Relaxed structures: PtO2

Sheets with different numbers of (0001) layers were taken from layered PtO2, stacked as in the bulk. Each sheet stands free in vacuum, and its atoms and in-plane lattice relaxed.

PtO2 (P-3m1), relaxed in LDA (Quantum ESPRESSO):
{"group": "P-3m1", "cell": {"a": 3.109, "c": 3.943}, "sites": [["O", "2d", "1/3", "2/3", 0.231], ["Pt", "1a", 0, 0, 0]]}

A sheet of PtO2 (P-3m1), 1 layer, relaxed in LDA (Quantum ESPRESSO):
3
Lattice="3.0967 0 0 -1.5484 2.6818 0 0 0 14.8768" pbc="T T F"
O 0 1.788 6.517
Pt 0 0 7.438
O 1.548 0.894 8.36

A sheet of PtO2 (P-3m1), 2 layers, relaxed in LDA (Quantum ESPRESSO):
6
Lattice="3.102 0 0 -1.551 2.6864 0 0 0 19.0223" pbc="T T F"
O 0 1.791 6.598
Pt 0 0 7.518
O 1.551 0.895 8.433
O 0 1.791 10.589
Pt 0 0 11.505
O 1.551 0.895 12.424

A sheet of PtO2 (P-3m1), 4 layers, relaxed in LDA (Quantum ESPRESSO):
12
Lattice="3.1043 0 0 -1.5521 2.6884 0 0 0 27.3134" pbc="T T F"
O 0 1.792 6.759
Pt 0 0 7.677
O 1.552 0.896 8.591
O 0 1.792 10.745
Pt 0 0 11.661
O 1.552 0.896 12.576
O 0 1.792 14.737
Pt 0 0 15.653
O 1.552 0.896 16.568
O 0 1.792 18.723
Pt 0 0 19.636
O 1.552 0.896 20.554
